Relaxed structures: CdSe

One point defect at a time was put into CdSe: Se vacancy (site 1 of 3); Cd vacancy (site 3 of 3); Li interstitial. The perfect cell has 24 atoms. Its lattice was held, and the atoms relaxed.

A neutral Se vacancy (site 1 of 3) in CdSe (R3m), 24-atom cell, relaxed in r2SCAN:
23
Lattice="8.6796 0 0 -4.3398 -7.5168 0 -4.3398 2.5056 -10.6179" pbc="T T T"
Cd -8.562 -4.98 -10.505
Cd -6.483 -1.379 -10.505
Se -6.237 -3.922 -9.793
Se -2.183 -3.807 -9.821
Se 0.031 0.027 -9.821
Se -4.312 -0.022 -9.694
Cd 2.254 -3.813 -7.066
Cd -2.257 -3.691 -7.131
Cd -0.107 0.033 -7.131
Cd 4.37 -0.023 -7.043
Se 0.016 -2.521 -6.306
Se 2.105 1.285 -6.255
Se -4.349 -2.457 -5.976
Se -2.222 1.228 -5.976
Cd -2.852 -5.876 -3.749
Cd 0.149 -2.597 -3.63
Cd 1.813 -6.621 -3.203
Cd 4.466 -2.026 -3.203
Se 2.302 -3.84 -2.717
Se -2.116 -3.672 -2.598
Se -0.053 -0.098 -2.598
Cd 4.601 -0.156 -0.676
Cd 2.189 -3.775 -0.061

A neutral Se vacancy (site 1 of 3) in CdSe (R3m), 24-atom cell, relaxed in PBEsol:
23
Lattice="8.605 0 0 -4.3025 -7.4522 0 -4.3025 2.4841 -10.5288" pbc="T T T"
Cd -8.486 -4.934 -10.413
Cd -6.429 -1.371 -10.413
Se -6.169 -3.896 -9.713
Se -2.169 -3.773 -9.742
Se 0.027 0.03 -9.742
Se -4.276 -0.021 -9.614
Cd -2.245 -3.656 -7.069
Cd -0.112 0.037 -7.069
Cd 2.233 -3.779 -7.011
Cd 4.334 -0.024 -6.984
Se 0.013 -2.497 -6.257
Se 2.085 1.274 -6.211
Se -4.318 -2.434 -5.918
Se -2.207 1.222 -5.918
Cd -2.807 -5.837 -3.714
Cd 0.143 -2.573 -3.601
Cd 1.799 -6.564 -3.17
Cd 4.428 -2.011 -3.17
Se 2.283 -3.808 -2.702
Se -2.098 -3.637 -2.571
Se -0.055 -0.099 -2.571
Cd 4.572 -0.161 -0.683
Cd 2.168 -3.741 -0.067

A neutral Cd vacancy (site 3 of 3) in CdSe (R3m), 24-atom cell, spin-polarized, relaxed in r2SCAN:
{"group": "R3m", "cell": {"a": 8.68, "c": 31.854}, "sites": [["Cd", "3a", 0, 0, 0.4993], ["Cd", "3a", 0, 0, 0.7216], ["Cd", "9b", 0.0011, 0.5006, 0.5022], ["Cd", "9b", 0.0037, 0.5018, 0.9439], ["Cd", "9b", 0.0089, 0.5045, 0.7211], ["Se", "3a", 0, 0, 0.0233], ["Se", "3a", 0, 0, 0.5833], ["Se", "3a", 0, 0, 0.8056], ["Se", "9b", 0.0013, 0.5006, 0.028], ["Se", "9b", 0.0026, 0.5013, 0.8054], ["Se", "9b", 0.0065, 0.5032, 0.585]]}

A neutral Cd vacancy (site 3 of 3) in CdSe (R3m), 24-atom cell, spin-polarized, relaxed in PBEsol (doubtful):
{"group": "R3m", "cell": {"a": 8.605, "c": 31.586}, "sites": [["Cd", "3a", 0, 0, 0.2793], ["Cd", "3a", 0, 0, 0.4998], ["Cd", "9b", 0.1674, 0.3347, 0.8302], ["Cd", "9b", 0.1716, 0.3433, 0.3905], ["Cd", "9b", 0.1734, 0.3468, 0.612], ["Se", "3a", 0, 0, 0.1951], ["Se", "3a", 0, 0, 0.4159], ["Se", "3a", 0, 0, 0.9792], ["Se", "9b", 0.1679, 0.3358, 0.5276], ["Se", "9b", 0.1681, 0.3362, 0.3058], ["Se", "9b", 0.1752, 0.3503, 0.7477]]}

A neutral Li interstitial in CdSe (R3m), 24-atom cell, relaxed in r2SCAN:
{"group": "R3m", "cell": {"a": 8.68, "c": 31.854}, "sites": [["Cd", "3a", 0, 0, 0.2195], ["Cd", "3a", 0, 0, 0.4432], ["Cd", "3a", 0, 0, 0.9982], ["Cd", "9b", 0.0039, 0.502, 0.2222], ["Cd", "9b", 0.0078, 0.5039, 0.9975], ["Cd", "9b", 0.1716, 0.3431, 0.78], ["Li", "3a", 0, 0, 0.7214], ["Se", "3a", 0, 0, 0.082], ["Se", "3a", 0, 0, 0.303], ["Se", "3a", 0, 0, 0.526], ["Se", "9b", 0.0023, 0.5011, 0.3056], ["Se", "9b", 0.0023, 0.5012, 0.5288], ["Se", "9b", 0.1703, 0.3405, 0.4155]]}

A neutral Li interstitial in CdSe (R3m), 24-atom cell, relaxed in PBEsol:
{"group": "R3m", "cell": {"a": 8.605, "c": 31.586}, "sites": [["Cd", "3a", 0, 0, 0.0011], ["Cd", "3a", 0, 0, 0.5562], ["Cd", "3a", 0, 0, 0.7811], ["Cd", "9b", 0.0076, 0.5038, 0.5536], ["Cd", "9b", 0.1684, 0.3368, 0.1108], ["Cd", "9b", 0.1711, 0.3421, 0.3356], ["Li", "3a", 0, 0, 0.2817], ["Se", "3a", 0, 0, 0.4734], ["Se", "3a", 0, 0, 0.6975], ["Se", "3a", 0, 0, 0.9174], ["Se", "9b", 0.0056, 0.5028, 0.9177], ["Se", "9b", 0.1677, 0.3354, 0.0274], ["Se", "9b", 0.1682, 0.3363, 0.8046]]}
